Relaxed structures: Ti2Al

Films of Ti2Al were cut with (001), (010) or (100) faces. Each has the bulk's composition, and bare surfaces. The in-plane lattice was held at the bulk's, and all atoms relaxed.

Ti2Al (Pnma), relaxed in r2SCAN:
{"group": "Pnma", "cell": {"a": 5.157, "b": 4.549, "c": 8.453}, "sites": [["Al", "4c", 0.1908, 0.25, 0.1588], ["Ti", "4c", 0.1158, 0.25, 0.8139], ["Ti", "4c", 0.1779, 0.25, 0.4876]]}

Ti2Al (Pnma), relaxed in PBEsol:
{"group": "Pnma", "cell": {"a": 5.115, "b": 4.523, "c": 8.395}, "sites": [["Al", "4c", 0.1897, 0.25, 0.1583], ["Ti", "4c", 0.1175, 0.25, 0.8143], ["Ti", "4c", 0.178, 0.25, 0.488]]}

Ti2Al (Pnma), relaxed in r2SCAN+D3(BJ):
{"group": "Pnma", "cell": {"a": 5.119, "b": 4.523, "c": 8.396}, "sites": [["Al", "4c", 0.1903, 0.25, 0.159], ["Ti", "4c", 0.1165, 0.25, 0.8144], ["Ti", "4c", 0.1777, 0.25, 0.4877]]}

The (001) surface of Ti2Al (Pnma), 12.6 Å film, relaxed in r2SCAN:
18
Lattice="5.1593 0 0 0 4.5473 0 0 0 24.5136" pbc="T T F"
Ti 0.958 1.137 6.657
Al 4.233 3.41 6.703
Ti 1.636 3.41 7.879
Ti 3.468 1.137 8.083
Al 1.001 1.137 9.383
Ti 4.588 3.41 9.642
Ti 2.003 3.41 10.699
Al 3.562 1.137 10.907
Ti 0.912 1.137 12.143
Ti 4.248 3.41 12.37
Al 1.597 3.41 13.606
Ti 3.157 1.137 13.814
Ti 0.572 1.137 14.871
Al 4.158 3.41 15.13
Ti 1.691 3.41 16.431
Ti 3.523 1.137 16.635
Al 0.926 1.137 17.811
Ti 4.201 3.41 17.857

The (001) surface of Ti2Al (Pnma), 12.6 Å film, relaxed in PBEsol:
18
Lattice="5.115 0 0 0 4.523 0 0 0 24.5136" pbc="T T F"
Ti 0.967 1.131 6.705
Al 4.191 3.392 6.729
Ti 1.621 3.392 7.909
Ti 3.443 1.131 8.111
Al 0.986 1.131 9.406
Ti 4.536 3.392 9.654
Ti 1.975 3.392 10.713
Al 3.527 1.131 10.919
Ti 0.905 1.131 12.148
Ti 4.21 3.392 12.366
Al 1.588 3.392 13.594
Ti 3.139 1.131 13.8
Ti 0.579 1.131 14.859
Al 4.129 3.392 15.108
Ti 1.672 3.392 16.402
Ti 3.494 1.131 16.605
Al 0.924 1.131 17.785
Ti 4.148 3.392 17.808

The (001) surface of Ti2Al (Pnma), 12.6 Å film, relaxed in r2SCAN+D3(BJ):
18
Lattice="5.1193 0 0 0 4.5233 0 0 0 24.5136" pbc="T T F"
Ti 0.976 1.131 6.663
Al 4.197 3.392 6.709
Ti 1.626 3.392 7.9
Ti 3.456 1.131 8.098
Al 0.998 1.131 9.395
Ti 4.549 3.392 9.655
Ti 1.984 3.392 10.711
Al 3.533 1.131 10.912
Ti 0.905 1.131 12.143
Ti 4.215 3.392 12.37
Al 1.586 3.392 13.601
Ti 3.136 1.131 13.803
Ti 0.57 1.131 14.858
Al 4.122 3.392 15.119
Ti 1.663 3.392 16.415
Ti 3.493 1.131 16.614
Al 0.922 1.131 17.805
Ti 4.143 3.392 17.851

The (010) surface of Ti2Al (Pnma), 9.0 Å film, relaxed in r2SCAN:
24
Lattice="8.4519 0 0 0 5.1593 0 0 0 19.7834" pbc="T T F"
Al 5.581 1.662 6.474
Ti 8.38 1.698 6.517
Ti 2.69 1.9 6.549
Al 7.097 4.242 6.474
Ti 4.297 4.277 6.517
Ti 1.536 4.479 6.549
Ti 6.915 0.635 8.748
Ti 4.12 0.891 8.708
Ti 5.763 3.214 8.748
Ti 0.106 3.47 8.708
Al 1.34 0.954 8.772
Al 2.886 3.534 8.772
Al 5.566 1.625 11.011
Ti 2.689 1.945 11.036
Al 7.112 4.205 11.011
Ti 1.537 4.525 11.036
Ti 8.346 1.689 11.076
Ti 4.332 4.268 11.076
Ti 6.916 0.68 13.235
Ti 5.762 3.26 13.235
Al 1.355 0.917 13.309
Ti 4.155 0.882 13.267
Ti 0.071 3.462 13.267
Al 2.871 3.497 13.309

The (010) surface of Ti2Al (Pnma), 9.0 Å film, relaxed in PBEsol:
24
Lattice="8.3947 0 0 0 5.115 0 0 0 19.7834" pbc="T T F"
Al 5.547 1.645 6.469
Ti 8.338 1.672 6.548
Ti 4.254 4.229 6.548
Al 7.045 4.203 6.469
Ti 2.672 1.874 6.585
Ti 1.525 4.432 6.585
Ti 6.877 0.643 8.738
Ti 4.099 0.876 8.697
Ti 5.715 3.201 8.738
Ti 0.098 3.433 8.697
Al 1.33 0.938 8.795
Al 2.867 3.496 8.795
Al 5.528 1.619 10.988
Ti 2.679 1.914 11.045
Al 7.065 4.177 10.988
Ti 1.518 4.472 11.045
Ti 8.297 1.682 11.087
Ti 4.296 4.239 11.087
Ti 6.87 0.683 13.198
Ti 4.141 0.886 13.236
Ti 5.722 3.241 13.198
Ti 0.057 3.443 13.236
Al 1.349 0.912 13.314
Al 2.848 3.47 13.314

The (010) surface of Ti2Al (Pnma), 9.0 Å film, relaxed in r2SCAN+D3(BJ):
24
Lattice="8.3966 0 0 0 5.1193 0 0 0 19.7834" pbc="T T F"
Al 5.547 1.651 6.472
Ti 8.329 1.686 6.515
Ti 4.266 4.245 6.515
Al 7.048 4.211 6.472
Ti 2.675 1.884 6.55
Ti 1.523 4.444 6.55
Ti 6.871 0.632 8.749
Ti 4.098 0.886 8.714
Ti 5.724 3.191 8.749
Ti 0.1 3.446 8.714
Al 1.334 0.946 8.774
Al 2.864 3.506 8.774
Al 5.533 1.614 11.01
Ti 2.672 1.928 11.034
Al 7.062 4.173 11.01
Ti 1.526 4.488 11.034
Ti 8.297 1.674 11.07
Ti 4.298 4.233 11.07
Ti 6.873 0.675 13.233
Ti 5.721 3.235 13.233
Al 1.348 0.908 13.312
Ti 4.131 0.874 13.268
Ti 0.068 3.434 13.268
Al 2.85 3.468 13.312

The (100) surface of Ti2Al (Pnma), 10.2 Å film, relaxed in r2SCAN:
24
Lattice="4.5473 0 0 0 8.4519 0 0 0 22.0311" pbc="T T F"
Ti 1.137 7.029 6.646
Ti 1.137 4.144 6.843
Al 1.137 1.398 6.876
Al 3.41 5.569 7.382
Ti 3.41 8.316 7.62
Ti 3.41 2.712 7.841
Ti 1.137 5.794 9.039
Ti 1.137 0.082 9.262
Al 1.137 2.88 9.399
Ti 3.41 4.33 10.11
Al 3.41 7.127 10.109
Ti 3.41 1.547 10.382
Ti 1.137 6.905 11.649
Al 1.137 1.325 11.922
Ti 1.137 4.122 11.921
Al 3.41 5.572 12.632
Ti 3.41 8.37 12.769
Ti 3.41 2.657 12.993
Ti 1.137 5.74 14.19
Ti 1.137 0.136 14.411
Al 1.137 2.883 14.649
Ti 3.41 4.308 15.188
Al 3.41 7.054 15.155
Ti 3.41 1.423 15.385

The (100) surface of Ti2Al (Pnma), 10.2 Å film, relaxed in PBEsol:
24
Lattice="4.523 0 0 0 8.3947 0 0 0 22.0311" pbc="T T F"
Ti 1.131 6.98 6.698
Al 1.131 1.397 6.892
Ti 1.131 4.137 6.881
Al 3.392 5.535 7.428
Ti 3.392 8.27 7.653
Ti 3.392 2.703 7.862
Ti 1.131 5.751 9.06
Ti 1.131 0.082 9.265
Al 1.131 2.868 9.41
Ti 3.392 4.3 10.12
Al 3.392 7.084 10.124
Ti 3.392 1.538 10.375
Ti 1.131 6.857 11.656
Al 1.131 1.311 11.908
Ti 1.131 4.095 11.911
Al 3.392 5.527 12.621
Ti 3.392 8.313 12.766
Ti 3.392 2.644 12.971
Ti 1.131 5.691 14.169
Ti 1.131 0.125 14.378
Al 1.131 2.86 14.603
Ti 3.392 4.258 15.15
Al 3.392 6.998 15.139
Ti 3.392 1.415 15.334

The (100) surface of Ti2Al (Pnma), 10.2 Å film, relaxed in r2SCAN+D3(BJ):
24
Lattice="4.5233 0 0 0 8.3966 0 0 0 22.0311" pbc="T T F"
Ti 1.131 6.967 6.646
Ti 1.131 4.11 6.85
Al 1.131 1.376 6.88
Al 3.392 5.524 7.402
Ti 3.392 8.257 7.62
Ti 3.392 2.683 7.857
Ti 1.131 5.751 9.048
Ti 1.131 0.083 9.275
Al 1.131 2.858 9.409
Ti 3.392 4.3 10.117
Al 3.392 7.078 10.108
Ti 3.392 1.536 10.391
Ti 1.131 6.86 11.64
Al 1.131 1.319 11.923
Ti 1.131 4.097 11.914
Al 3.392 5.538 12.622
Ti 3.392 8.313 12.757
Ti 3.392 2.646 12.984
Ti 1.131 5.713 14.174
Ti 1.131 0.14 14.411
Al 1.131 2.873 14.629
Ti 3.392 4.286 15.182
Al 3.392 7.021 15.151
Ti 3.392 1.43 15.385
